Crystal record: Al3Ga3PAs2Sb3 (Cm)

This crystal was built from Ga6PAs2Sb3 (Cm; itself made from GaAs by substitution) by replacing 50% of the Ga by Al in an ordered pattern.

How was it computed?
HSE06: hybrid DFT (VASP), gave the structure
r2SCAN: meta-GGA DFT (VASP), relaxed for itself

Computing times, on virtual CPUs of a shared Intel Xeon server
Method | k-points | One run
HSE06 (VASP) | 3×3×1 | 4.7 min on 6 CPUs
r2SCAN (VASP) | 7×7×3 | 3.2 min on 12 CPUs
mBEEF (VASP) | 7×7×3 | 10 min on 2 CPUs
HSE12s (VASP) | 4×4×2 | 13 min on 16 CPUs
One run is the wall time to compute the 12-atom cell from scratch, at fixed geometry with those k-points, plus any analysis of its bands, orbitals and charges, which differs between methods. Semilocal runs correct the energies, forces and stresses of HSE06 (VASP) for a coarse k-mesh, and a single run's time leaves them out.

Spin-orbit coupling is left out of the properties listed below, though the crystal holds Sb. The formation energy's elemental references include orthorhombic P. The HSE06 k-mesh is coarse, which can put its gap about 0.1 eV off.

What does the calculation predict?
Band gap (eV): HSE06 gives 1.02, r2SCAN gives 0.59
Formation energy (eV/atom): HSE06 gives −0.367, r2SCAN gives −0.350
Volume per atom (Å³): HSE06 gives 25.46, r2SCAN gives 25.47

In HSE06 the gap is direct; the valence edge is mainly Sb p. Local-orbital LDA in the program GPAW disagrees on the band gap, giving 0.13 eV. LDA in the program GPAW disagrees on the band gap, giving 0.13 eV.

What is known of its stability?
At 0 K, the machine-learned potential MACE-MPA-0 finds no imaginary vibration in a supercell of 48 atoms. Its HSE06 energy of mixing from Ga6PAs2Sb3 and Al6PAs2Sb3 in the Cm structure is +18 meV/atom.

Where are the atoms?
The crystal is monoclinic (Cm). Its primitive cell in POSCAR format:
Al3Ga3PAs2Sb3
1.0
6.8966 -2.0811 -0.001
6.8966 2.0811 -0.001
-5.0172 0 10.6445
P Al Ga As Sb
1 3 3 2 3
Direct
0.1642 0.1642 0.7021
0.0122 0.0122 0.012
0.3321 0.3321 0.1802
0.3206 0.3206 0.6669
0.6586 0.6586 0.3264
0.0105 0.0105 0.502
0.6659 0.6659 0.8145
0.5019 0.5019 0.3778
0.1674 0.1674 0.2148
0.8324 0.8324 0.5385
0.5017 0.5017 0.8728
0.8324 0.8324 0.042